Computed properties of Ba3MgO (Pm-3m)

The starting structure is a calculated one from the Alexandria database (agm002558485).

Our DFT code relaxed the cell in r2SCAN, with our DFT code's soft PAW datasets, plane waves to 500 eV, Gaussian smearing of 0.1 eV. A copy was also relaxed with PBEsol (our DFT code).

Computing times, on virtual CPUs of a shared AMD EPYC server
Method | k-points | One run
r2SCAN (our DFT code) | 7×7×7 | 35 s on 1 CPU
PBEsol (our DFT code) | 7×7×7 | 23 s on 1 CPU
MS0 (VASP) | 7×7×7 | not given
r2SCAN+D3(BJ) (GPAW) | 7×7×7 | not given
HSE06 (our DFT code) | 6×6×6 | 78 s on 4 CPUs
HISS (our DFT code) | 6×6×6 | 70 s on 4 CPUs
One run is the wall time to compute the 5-atom cell from scratch, at fixed geometry with those k-points, plus any analysis of its bands, orbitals and charges, which differs between methods.

The plasma energy is the unscreened one, from the bands' slopes on the Fermi surface, which was sampled on a fine grid of its own, and not on the k-mesh. It is not the plasmon's energy, which is shifted by transitions between bands. Among metals that have been measured, Drude fits to optical data mostly come within 10% of such values for simple and noble metals. They are up to about 40% lower for transition metals and their compounds, and lower still for strongly correlated ones. The resistivity is only the part that phonons cause in a perfect, ordered crystal, by the Boltzmann equation with harmonic phonons and no thermal expansion. In tests, half of 74 compounds measured 1.1 to 2 times r2SCAN's value, or 1.2 to 2.1 times PBEsol's, in part from their defects. A quarter measured more, carbides often several times as much, and a few about a third less than was computed. Oxides are less sure: in IrO₂, both functionals give only about a quarter of a clean crystal's value.

The crystal is cubic (Pm-3m). Its primitive cell in fractional coordinates:
a, b, c = 5.594, 5.594, 5.594 Å; α, β, γ = 90°, 90°, 90°
O 0.5 0.5 0.5
Mg 0 0 0
Ba 0 0.5 0.5
Ba 0.5 0 0.5
Ba 0.5 0.5 0

Method | Formation energy (eV/atom) | Volume per atom (Å³) | Resistivity from phonons at 300 K (mean over directions), in μΩ cm | Drude plasma energy (mean over directions), in eV
r2SCAN | −1.119 | 35.01 | 62.9 | 3.16
PBEsol | −1.058 | 33.23 | 72.9 | 3.37

It has no band gap in r2SCAN, and the states at the Fermi level are mainly Ba d and Ba s. It has none in HSE06 or HISS either. The machine-learned potential SevenNet-l3i5 disagrees on the volume per atom, giving 37.67 Å³.

At 0 K, r2SCAN finds no imaginary vibration in a supercell of 40 atoms, though the machine-learned potential SevenNet-l3i5 finds it unstable, with imaginary vibration at the zone centre (down to 37i cm⁻¹).